Computed properties of CuGaSiO4 (Imma)

This crystal was modelled from CuInSiO4 (Imma; itself made from Mg2SiO4 by substitution) by replacing In by Ga.

Method
r2SCAN: meta-GGA DFT (our DFT code), gave the structure
HSE06: hybrid DFT (VASP), at the r2SCAN geometry
PBEsol: plane-wave DFT (our DFT code), relaxed for itself
MACE-MPA-0: machine-learned potential, relaxed for itself

Computing times, on virtual CPUs of a shared AMD EPYC server
Method | k-points | One run
r2SCAN (our DFT code) | 5×5×5 | 36 s on 1 CPU
r2SCAN (VASP) | 5×5×5 | not given
PBEsol (our DFT code) | 5×5×5 | 20 s on 1 CPU
LAK (VASP) | 5×5×5 | not given
mBEEF (VASP) | 5×5×5 | not given
HSE06 (VASP) | 3×3×3 | not given
HSE12s (VASP) | 3×3×3 | not given
MACE-MPA-0 | n/a | under 1 s on 1 CPU
One run is the wall time to compute the 14-atom cell from scratch, at fixed geometry with those k-points, plus any analysis of its bands, orbitals and charges, which differs between methods.

Structure
The crystal is orthorhombic (Imma). Its primitive cell in POSCAR format:
CuGaSiO4
1.0
-3.1218 2.7689 3.9162
3.1218 -2.7689 3.9162
3.1218 2.7689 -3.9162
O Si Cu Ga
8 2 2 2
Direct
0.7541 0.2189 0.9649
0.2634 0.7597 0.5037
0.7541 0.7892 0.5351
0.756 0.7597 0.9963
0.2459 0.7811 0.0351
0.7366 0.2403 0.4963
0.2459 0.2108 0.4649
0.244 0.2403 0.0037
0.3636 0.1136 0.25
0.6364 0.8864 0.75
0.5 0.5 0
0 0.5 0.5
0 0 0.5
0 0.5 0

Ga has 6 O at 1.94 to 2.10 Å; Cu has 6 O at 2.03 to 2.26 Å; Si has 4 O at 1.63 to 1.69 Å.

Properties
Property | r2SCAN | HSE06 | PBEsol | MACE-MPA-0
Band gap (eV) | 0.00 | 1.04 | 0.00 | n/a
Formation energy (eV/atom) | −1.860 | n/a | −1.728 | −1.782
Volume per atom (Å³) | 9.67 | n/a | 9.74 | 10.32
Bulk modulus (GPa) | n/a | n/a | 160 | 140
Shear modulus (GPa) | n/a | n/a | 43 | 37
Debye temperature from elasticity (K) | n/a | n/a | 440 | 412

It has no band gap in r2SCAN. The hybrid HSE12s in the program VASP disagrees on the band gap, giving 1.59 eV.

Stability
At 0 K, PBEsol finds a vibration that is very soft or unstable.